Trigonal GaAl4BN6 from first principles

GaAl4BN6 was derived from InAl4BN6 (P3m1; itself made from AlN by substitution) by replacing In by Ga.

PBEsol: plane-wave DFT (VASP), gave the structure
mBJ: DFT with a model potential (VASP), at the PBEsol geometry
SevenNet-0: machine-learned potential, relaxed for itself

Computing times, on virtual CPUs of a shared server
Method | k-points | One run
PBEsol (VASP) | 10×10×2 | 78 s on 1 CPU
mBJ (VASP) | 10×10×2 | 3.4 min on 1 CPU
SevenNet-0 | n/a | under 1 s on 1 CPU
One run is the wall time to compute the 12-atom cell from scratch, at fixed geometry with those k-points, plus any analysis of its bands, orbitals and charges, which differs between methods.

A machine-learned potential finds that this structure, once disturbed, distorts and gains at least 92 meV per atom.

{"space_group": "P3m1 (No. 156)", "abc_angstrom": [3.042, 3.042, 14.812], "angles": [90, 90, 120], "sites": [["B", "1b", 0.3333, 0.6667, 0.5058], ["N", "1b", 0.3333, 0.6667, 0.2991], ["N", "1a", 0, 0, 0.1283], ["N", "1b", 0.3333, 0.6667, 0.6086], ["N", "1a", 0, 0, 0.4714], ["N", "1b", 0.3333, 0.6667, 0.9575], ["N", "1a", 0, 0, 0.7872], ["Al", "1b", 0.3333, 0.6667, 0.172], ["Al", "1a", 0, 0, 0.3427], ["Al", "1b", 0.3333, 0.6667, 0.8303], ["Al", "1a", 0, 0, 0.0012], ["Ga", "1a", 0, 0, 0.6561]]}

At 0 K, SevenNet-0 finds it unstable against strain.

Method | Band gap (eV) | Formation energy (eV/atom) | Volume per atom (Å³) | Harmonic-mean electron mass (m_e)
PBEsol | 3.50 | −1.163 | 9.89 | 0.319
mBJ | 4.48 | n/a | n/a | n/a
SevenNet-0 | n/a | −1.085 | 10.04 | n/a

In PBEsol the gap is direct; the valence edge is mainly N p; the conduction edge is mainly N s.